Relaxed structures: Sr4Mg3

Films of Sr4Mg3 were cut with (110) or (101) faces. Each has the bulk's composition, and bare surfaces. The in-plane lattice was held at the bulk's, and all atoms relaxed.

Sr4Mg3 (I4/mmm), relaxed in PBEsol (VASP):
{"group": "I4/mmm", "cell": {"a": 4.042, "c": 32.664}, "sites": [["Mg", "2a", 0, 0, 0], ["Mg", "4e", 0, 0, 0.2727], ["Sr", "4e", 0, 0, 0.1604], ["Sr", "4e", 0, 0, 0.4353]]}

Sr4Mg3 (I4/mmm), relaxed in LDA (our DFT code):
{"group": "I4/mmm", "cell": {"a": 3.978, "c": 31.96}, "sites": [["Mg", "2a", 0, 0, 0], ["Mg", "4e", 0, 0, 0.2729], ["Sr", "4e", 0, 0, 0.1604], ["Sr", "4e", 0, 0, 0.4351]]}

The (110) surface of Sr4Mg3 (I4/mmm), 8.6 Å film, relaxed in r2SCAN (our DFT code):
21
Lattice="5.7585 0 0 -2.8793 16.954 0 0 0 18.7422" pbc="T T F"
Sr 2.879 5.581 6.313
Sr 0 11.373 6.313
Sr 0 2.194 6.447
Sr 2.879 14.76 6.447
Mg 0 7.797 6.657
Mg 2.879 9.157 6.657
Mg 2.879 0 6.927
Mg 0 0 9.371
Sr 2.879 2.437 9.371
Sr 0 5.469 9.371
Mg 2.879 7.645 9.371
Mg 0 9.309 9.371
Sr 2.879 11.485 9.371
Sr 0 14.517 9.371
Mg 2.879 0 11.815
Mg 0 7.797 12.085
Mg 2.879 9.157 12.085
Sr 0 2.194 12.295
Sr 2.879 14.76 12.295
Sr 2.879 5.581 12.43
Sr 0 11.373 12.43

The (110) surface of Sr4Mg3 (I4/mmm), 8.6 Å film, relaxed in PBEsol (VASP):
21
Lattice="5.7165 0 0 -2.8582 16.3306 0 0 0 18.7422" pbc="T T F"
Sr 2.858 5.336 6.368
Sr 0 10.995 6.368
Sr 0 2.139 6.496
Sr 2.858 14.192 6.496
Mg 0 7.478 6.63
Mg 2.858 8.852 6.63
Mg 2.858 0 6.916
Mg 0 0 9.371
Sr 2.858 2.361 9.371
Sr 0 5.261 9.371
Mg 2.858 7.355 9.371
Mg 0 8.975 9.371
Sr 2.858 11.07 9.371
Sr 0 13.97 9.371
Mg 2.858 0 11.826
Mg 0 7.478 12.113
Mg 2.858 8.852 12.113
Sr 0 2.139 12.246
Sr 2.858 14.192 12.246
Sr 2.858 5.336 12.374
Sr 0 10.995 12.374

The (110) surface of Sr4Mg3 (I4/mmm), 8.6 Å film, relaxed in LDA (our DFT code):
21
Lattice="5.625 0 0 -2.8125 15.9838 0 0 0 18.7422" pbc="T T F"
Sr 2.812 5.211 6.43
Sr 0 10.773 6.43
Sr 0 2.101 6.551
Sr 2.812 13.883 6.551
Mg 0 7.314 6.653
Mg 2.812 8.669 6.653
Mg 2.812 0 6.942
Mg 0 0 9.371
Sr 2.812 2.31 9.371
Sr 0 5.15 9.371
Mg 2.812 7.194 9.371
Mg 0 8.79 9.371
Sr 2.812 10.834 9.371
Sr 0 13.674 9.371
Mg 2.812 0 11.801
Mg 0 7.314 12.089
Mg 2.812 8.669 12.089
Sr 0 2.101 12.191
Sr 2.812 13.883 12.191
Sr 2.812 5.211 12.313
Sr 0 10.773 12.313

The (101) surface of Sr4Mg3 (I4/mmm), 8.1 Å film, relaxed in r2SCAN (our DFT code):
14
Lattice="4.0719 0 0 -2.036 17.0754 0 0 0 20.5369" pbc="T T F"
Sr 2.036 10.025 6.868
Sr 2.036 2.394 7.032
Mg 2.036 6.37 8.044
Sr 0 14.484 8.263
Mg 0 0.446 9.3
Mg 0 8.392 9.314
Sr 0 4.205 10.048
Sr 2.036 11.287 10.488
Mg 2.036 7.1 11.223
Mg 2.036 15.046 11.237
Sr 2.036 1.008 12.273
Mg 0 9.123 12.493
Sr 0 13.099 13.504
Sr 0 5.468 13.668

The (101) surface of Sr4Mg3 (I4/mmm), 8.1 Å film, relaxed in PBEsol (VASP):
14
Lattice="4.0422 0 0 -2.0211 16.4552 0 0 0 20.5369" pbc="T T F"
Sr 2.021 9.75 6.901
Sr 2.021 2.293 7.024
Mg 2.021 6.148 8.014
Sr 0 13.946 8.258
Mg 0 0.453 9.307
Mg 0 8.131 9.316
Sr 0 4.02 10.012
Sr 2.021 10.91 10.525
Mg 2.021 6.799 11.221
Mg 2.021 14.477 11.23
Sr 2.021 0.984 12.279
Mg 0 8.782 12.523
Sr 0 12.637 13.512
Sr 0 5.179 13.636

The (101) surface of Sr4Mg3 (I4/mmm), 8.1 Å film, relaxed in LDA (our DFT code):
14
Lattice="3.9775 0 0 -1.9887 16.1073 0 0 0 20.5369" pbc="T T F"
Sr 1.989 9.585 6.965
Sr 1.989 2.27 7.059
Mg 1.989 6.021 8.025
Sr 0 13.629 8.315
Mg 0 0.448 9.302
Mg 0 7.968 9.328
Sr 0 3.936 10
Sr 1.989 10.679 10.537
Mg 1.989 6.647 11.209
Mg 1.989 14.166 11.234
Sr 1.989 0.986 12.222
Mg 0 8.594 12.512
Sr 0 12.345 13.477
Sr 0 5.029 13.572
